Relaxed structures: InGaPSb

One point defect at a time was put into InGaPSb: In-on-P antisite; Sb-on-P antisite; P-on-Ga antisite. The perfect cell has 32 atoms. Its lattice was held, and the atoms relaxed.

InGaPSb (I212121), relaxed in r2SCAN:
{"group": "I2_12_12_1", "cell": {"a": 5.988, "b": 6.01, "c": 12.013}, "sites": [["Ga", "4b", 0.25, 0.464, 0], ["In", "4a", 0.2147, 0, 0.75], ["P", "4c", 0, 0.25, 0.8857], ["Sb", "4c", 0, 0.25, 0.3838]]}

A neutral In-on-P antisite in InGaPSb (I212121), 32-atom cell, relaxed in r2SCAN:
32
Lattice="6.0101 5.9876 0 -6.0101 5.9876 0 0 -5.9876 12.0131" pbc="T T T"
In -1.484 2.751 0.05
In -4.526 6.231 0.05
Sb 0.036 4.505 1.581
P 3.004 7.361 1.555
P -3.004 7.608 1.555
Sb -0.036 10.464 1.581
Ga -1.667 6.135 2.824
Ga 1.667 8.834 2.824
Ga 1.715 3.016 3.014
Ga 4.295 5.966 3.014
In -3.005 4.491 4.292
Sb 0 1.497 4.432
P 3.005 4.491 4.376
Sb 0 7.485 4.372
In 4.513 3.216 5.984
In 1.497 5.766 5.984
In 1.466 -0.189 6.208
In -1.466 3.183 6.208
P -0.084 -1.507 7.707
Sb -3.024 1.423 7.662
Sb 3.024 1.571 7.662
P 0.084 4.501 7.707
Ga 1.25 -3.032 8.985
Ga -1.25 6.026 8.985
Ga -1.338 -0.033 9.105
Ga 1.338 3.027 9.105
Sb 3.005 -1.497 10.244
P 0 -4.491 10.406
P 0 1.497 10.387
Sb -3.005 -1.497 10.548
In 1.531 0.131 11.903
In -1.531 2.863 11.903

A neutral In-on-P antisite in InGaPSb (I212121), 32-atom cell, relaxed in PBEsol:
32
Lattice="5.9867 5.9643 0 -5.9867 5.9643 0 0 -5.9643 11.9424" pbc="T T T"
In -1.479 2.738 0.056
In -4.507 6.209 0.056
P 2.993 7.323 1.543
P -2.993 7.588 1.543
Sb 0.035 4.489 1.579
Sb -0.035 10.422 1.579
Ga -1.661 6.121 2.806
Ga 1.661 8.79 2.806
Ga 1.705 3 3.005
Ga 4.282 5.946 3.005
In -2.993 4.473 4.256
Sb 0 1.491 4.419
P 2.993 4.473 4.353
Sb 0 7.455 4.354
In 4.493 3.208 5.95
In 1.493 5.738 5.95
In 1.467 -0.2 6.161
In -1.467 3.182 6.161
Sb -3.01 1.418 7.614
Sb 3.01 1.564 7.614
P -0.084 -1.5 7.658
P 0.084 4.482 7.658
Ga 1.237 -3.027 8.926
Ga -1.237 6.009 8.926
Ga -1.331 -0.032 9.054
Ga 1.331 3.014 9.054
Sb 2.993 -1.491 10.162
P 0 1.491 10.331
P 0 -4.473 10.353
Sb -2.993 -1.491 10.491
In 1.528 0.124 11.826
In -1.528 2.859 11.826

A neutral Sb-on-P antisite in InGaPSb (I212121), 32-atom cell, relaxed in r2SCAN:
32
Lattice="6.0101 5.9876 0 -6.0101 5.9876 0 0 -5.9876 12.0131" pbc="T T T"
In -1.49 2.765 0.026
In -4.52 6.217 0.026
Sb 0.026 4.498 1.581
P 3.007 7.406 1.576
P -3.007 7.563 1.576
Sb -0.026 10.471 1.581
Ga -1.644 6.117 2.88
Ga 1.644 8.852 2.88
Ga 1.718 3.009 3.006
Ga 4.292 5.972 3.006
Sb 0 1.497 4.395
Sb -3.005 4.491 4.39
P 3.005 4.491 4.373
Sb 0 7.485 4.396
In 4.497 3.208 5.994
In 1.513 5.773 5.994
In 1.383 -0.139 6.144
In -1.383 3.133 6.144
Sb -3.011 1.463 7.64
Sb 3.011 1.531 7.64
P -0.073 -1.512 7.689
P 0.073 4.506 7.689
Ga 1.269 -3.01 8.993
Ga -1.269 6.004 8.993
Ga -1.33 -0.019 9.069
Ga 1.33 3.013 9.069
Sb 3.005 -1.497 10.314
P 0 -4.491 10.389
P 0 1.497 10.377
Sb -3.005 -1.497 10.494
In 1.516 0.165 11.943
In -1.516 2.829 11.943

A neutral Sb-on-P antisite in InGaPSb (I212121), 32-atom cell, relaxed in PBEsol:
32
Lattice="5.9867 5.9643 0 -5.9867 5.9643 0 0 -5.9643 11.9424" pbc="T T T"
In -1.483 2.75 0.029
In -4.504 6.197 0.029
Sb 0.024 4.481 1.576
P 2.996 7.371 1.561
P -2.996 7.54 1.561
Sb -0.024 10.429 1.576
Ga -1.642 6.099 2.86
Ga 1.642 8.812 2.86
Ga 1.713 2.998 2.99
Ga 4.273 5.948 2.99
P 2.993 4.473 4.35
Sb 0 1.491 4.366
Sb -2.993 4.473 4.365
Sb 0 7.455 4.373
In 4.478 3.198 5.959
In 1.509 5.748 5.959
In 1.374 -0.143 6.11
In -1.374 3.125 6.11
P -0.079 -1.507 7.644
Sb -2.999 1.459 7.595
Sb 2.999 1.523 7.595
P 0.079 4.489 7.644
Ga 1.259 -3 8.937
Ga -1.259 5.982 8.937
Ga -1.325 -0.018 9.019
Ga 1.325 3 9.019
Sb 2.993 -1.491 10.241
P 0 -4.473 10.331
P 0 1.491 10.319
Sb -2.993 -1.491 10.438
In 1.51 0.161 11.868
In -1.51 2.822 11.868

A neutral P-on-Ga antisite in InGaPSb (I212121), 32-atom cell, relaxed in r2SCAN:
32
Lattice="6.0101 5.9876 0 -6.0101 5.9876 0 0 -5.9876 12.0131" pbc="T T T"
In -1.492 2.771 0.011
In 1.487 6.163 0.024
In -1.492 8.758 -0.001
P -2.984 7.451 1.636
P 2.978 7.494 1.617
Sb -0.018 10.487 1.612
Sb -0.024 4.475 1.676
Ga -4.314 2.994 3.003
P 1.818 2.994 3.003
Ga -1.754 5.969 3.022
Ga 4.256 6.007 2.985
Sb -0.024 1.512 4.331
P -3.032 4.481 4.389
P 3.026 4.524 4.37
Sb -0.018 7.475 4.395
In 1.487 -0.175 5.982
In -1.492 3.217 5.995
In 4.518 3.217 6.007
In 1.496 5.787 6.012
P 0.01 -1.48 7.63
Sb -2.987 1.499 7.607
Sb 3.006 1.505 7.606
P 0.006 4.487 7.646
Ga 1.297 -2.988 8.998
Ga -1.282 0 9.01
Ga 1.297 2.988 9.022
Ga -1.291 5.988 9.01
P 0.006 -4.487 10.374
Sb -2.987 -1.499 10.412
Sb 3.006 -1.505 10.414
P 0.01 1.48 10.39
In -4.514 0.201 12.008

A neutral P-on-Ga antisite in InGaPSb (I212121), 32-atom cell, relaxed in PBEsol:
32
Lattice="5.9867 5.9643 0 -5.9867 5.9643 0 0 -5.9643 11.9424" pbc="T T T"
In -1.482 2.759 0.011
In 1.481 6.136 0.022
In -4.493 6.191 0.008
In -1.485 8.731 0.001
P -2.976 7.453 1.649
P 2.966 7.465 1.6
Sb -0.009 10.45 1.602
Sb -0.027 4.462 1.675
Ga -4.29 2.982 2.986
P 1.795 2.982 2.986
Ga -1.754 5.954 3.017
Ga 4.233 5.974 2.954
Sb -0.027 1.502 4.296
P 3.011 4.476 4.322
P -3.02 4.464 4.371
Sb -0.009 7.442 4.369
In 1.481 -0.172 5.949
In -1.482 3.205 5.96
In 4.502 3.198 5.97
In 1.494 5.738 5.963
P 0.008 -1.473 7.577
Sb -2.975 1.479 7.55
Sb 2.992 1.503 7.572
P 0.008 4.466 7.601
Ga 1.289 -2.982 8.931
Ga -1.272 0 8.957
Ga 1.289 2.982 8.982
Ga -1.281 5.964 8.957
P 0.008 -4.466 10.313
Sb 2.992 -1.503 10.342
P 0.008 1.473 10.337
Sb -2.975 -1.479 10.363
